CdCo3O4 (Pm-3m)

CdCo3O4 was modelled from NiO (Fm-3m) by replacing 25% of the Ni by Cd in an ordered pattern, then replacing Ni by Co.

We optimised the atoms and lattice with plane-wave PBEsol in VASP, keeping the symmetry. We then ran TPSS (VASP) on the result. For comparison we relaxed it with the machine-learned potential PET-OMat-S.

Computing times, on virtual CPUs of a shared server
Method | k-points | One run
PBEsol (VASP) | 8×8×8 | 2.1 min on 1 CPU
TPSS (VASP) | 8×8×8 | 4 min on 4 CPUs
PET-OMat-S | n/a | under 1 s on 1 CPU
One run is the wall time to compute the 8-atom cell from scratch, at fixed geometry with those k-points, plus any analysis of its bands, orbitals and charges, which differs between methods.

The density of states is a broadened average over interpolated bands, and can be 20% or more from the value at the Fermi level itself. PBEsol often misses the gap of magnetic compounds like this one. Bulk CdCo3O4 was computed with parallel spins. At its relaxed geometry under PBEsol, the lower of two antiparallel starts ends about 130 meV per magnetic atom lower, so the moment, gap and stability given are not the ground state's.

Property | Method and value
Formation energy (eV/atom) | PBEsol gives −0.516
Spin moment per atom (μB) | PBEsol gives 1.11, TPSS gives 1.11
Volume per atom (Å³) | PBEsol gives 10.30, PET-OMat-S gives 11.05
Bulk modulus (GPa) | PET-OMat-S gives 151
Density of states at E_F (states/eV per atom) | PBEsol gives 1.59, TPSS gives 1.30
Highest phonon at Γ (cm⁻¹) | PBEsol gives 564, PET-OMat-S gives 526

It has no band gap in PBEsol, and the states at the Fermi level are mainly Co d.

At 0 K, PBEsol finds it unstable in this magnetic order.

The crystal is cubic, Pm-3m (No. 221), with a = 4.351 Å. Its sites are O 1b (1/2, 1/2, 1/2), 3d (0, 0, 1/2); Cd 1a (0, 0, 0); Co 3c (0, 1/2, 1/2).